Crystal record: CdSCl (P21/m)

This crystal was derived from HgSBr (P21/m) by replacing Br by Cl, then replacing Hg by Cd.

How was it computed?
Structure relaxed by PBE+D3(BJ) in the program VASP. Relaxed separately: the machine-learned potential PET-OMat-S+D3(BJ).

Computing times, on virtual CPUs of a shared server
Method | k-points | One run
PBE+D3(BJ) (VASP) | 6×5×4 | 72 s on 1 CPU
r2SCAN+D4 (VASP) | 6×5×4 | 5.5 min on 1 CPU
PET-OMat-S+D3(BJ) | n/a | under 1 s on 1 CPU
One run is the wall time to compute the 6-atom cell from scratch, at fixed geometry with those k-points, plus any analysis of its bands, orbitals and charges, which differs between methods.

The cell's proportions changed by 67% as it relaxed. A machine-learned potential finds that this structure, once disturbed, distorts and gains at least 22 meV per atom. The formation energy's elemental references include the S8 molecule.

Where are the atoms?
Monoclinic, P21/m (No. 11), with a = 4.060 Å, b = 4.723 Å, c = 7.086 Å, β = 99.9°
S 2e (0.001, 3/4, 0.535)
Cl 2e (0.281, 3/4, 0.096)
Cd 2e (0.440, 1/4, 0.240)

Cd has 3 Cl at 2.61 to 2.80 and 2 S at 2.54 to 2.60 Å.

What does the calculation predict?
Formation energy (eV/atom): PBE+D3(BJ) gives −0.747, PET-OMat-S+D3(BJ) gives −0.831
Volume per atom (Å³): PBE+D3(BJ) gives 22.31, PET-OMat-S+D3(BJ) gives 22.31
Bulk modulus (GPa): PET-OMat-S+D3(BJ) gives 51
Highest TO phonon at Γ (cm⁻¹): PBE+D3(BJ) gives 321, PET-OMat-S+D3(BJ) gives 334

It has no band gap in PBE+D3(BJ). Local-orbital PBEsol+D3 in the program SIESTA has no result, as its relaxation didn't settle in 14 steps.

What is known of its stability?
At 0 K, PBE+D3(BJ) finds it unstable, with imaginary vibration at the zone centre (down to 247i cm⁻¹).